Trigonal FeMg3S8 from first principles

FeMg3S8 was derived from FeCo3S8 (R-3) by replacing Co by Mg.

How was it computed?
VASP relaxed the cell in PBEsol, with PBE PAW potentials (Mg, S, Fe), a 500 eV cutoff, Gaussian smearing of 0.1 eV. A copy was also relaxed with the machine-learned potential MACE-MPA-0.

Computing times, on virtual CPUs of a shared server
Method | k-points | One run
PBEsol (VASP) | 6×6×6 | 1.7 min on 4 CPUs
MACE-MPA-0 | n/a | under 1 s on 1 CPU
One run is the wall time to compute the 12-atom cell from scratch, at fixed geometry with those k-points, plus any analysis of its bands, orbitals and charges, which differs between methods.

The properties listed below are for a state with no moment on Fe. The formation energy's elemental references include the S8 molecule.

Where are the atoms?
Trigonal, R-3 (No. 148, hexagonal axes), with a = 8.275 Å, c = 10.204 Å
S 18f (0.2467, 0.0321, 0.1227), 6c (0, 0, 0.3987)
Fe 3a (0, 0, 0)
Mg 9e (0, 1/2, 0)

Mg has 6 S at 2.48 to 2.58 Å; Fe has 6 S at 2.29 Å.

What is known of its stability?
At 0 K, MACE-MPA-0 finds no imaginary vibration at the zone centre.

What does the calculation predict?
Method | Band gap (eV) | Formation energy (eV/atom) | Volume per atom (Å³) | Bulk modulus (GPa)
PBEsol | 0.20 | −0.826 | 16.81 | n/a
MACE-MPA-0 | n/a | −0.742 | 17.69 | 70